Tetragonal TaNbMo8 from first principles

This crystal was derived from TaMo4 (I4/m) by making a 2 + 2 superlattice of Ta and Nb (001) planes.

Method
The geometry is from r2SCAN (VASP, 450 eV cutoff) under symmetry constraints. Values from PBEsol (VASP), the machine-learned potential SevenNet-0 and SG4 (VASP) follow a separate relaxation.

Computing times, on virtual CPUs of a shared Intel Xeon server
Method | k-points | One run
r2SCAN (VASP) | 5×5×5 | 3.2 min on 16 CPUs
PBEsol (VASP) | 5×5×5 | 2.9 min on 6 CPUs
SG4 (VASP) | 5×5×5 | 2.4 min on 8 CPUs
SevenNet-0 | n/a | under 1 s on 1 CPU
One run is the wall time to compute the 20-atom cell from scratch, at fixed geometry with those k-points, plus any analysis of its bands, orbitals and charges, which differs between methods.

SG4 is a GGA for solids, built on the semiclassical atom's expansion to fourth order. The density of states is a broadened average over interpolated bands, and can be 20% or more from the value at the Fermi level itself.

Properties
Method | Formation energy (eV/atom) | Volume per atom (Å³) | Bulk modulus (GPa) | Density of states within 0.4 eV of E_F (states/eV per atom)
r2SCAN | −0.091 | 16.10 | n/a | 0.50
PBEsol | −0.087 | 15.73 | n/a | 0.54
SevenNet-0 | −0.135 | 16.38 | 232 | n/a
SG4 | −0.086 | 15.75 | n/a | 0.53

It has no band gap in r2SCAN, and the states at the Fermi level are mainly Mo d.

Stability
At 0 K, SevenNet-0 finds no imaginary vibration in a supercell of 40 atoms.

Structure
The crystal is tetragonal (P4/n). Its primitive cell in POSCAR format:
TaNbMo8
1.0
0 0 -6.3493
0 -7.1208 0
-7.1208 0 0
Mo Nb Ta
16 2 2
Direct
0.9998 0.3996 0.1968
0.2498 0.8989 0.6966
0.5002 0.3989 0.1966
0.7502 0.8996 0.6968
0.9998 0.6004 0.8032
0.2498 0.1011 0.3034
0.5002 0.6011 0.8034
0.7502 0.1004 0.3032
0.9998 0.1968 0.6004
0.2498 0.6966 0.1011
0.5002 0.1966 0.6011
0.7502 0.6968 0.1004
0.9998 0.8032 0.3996
0.2498 0.3034 0.8989
0.5002 0.8034 0.3989
0.7502 0.3032 0.8996
0 0 0
0.75 0.5 0.5
0.25 0.5 0.5
0.5 0 0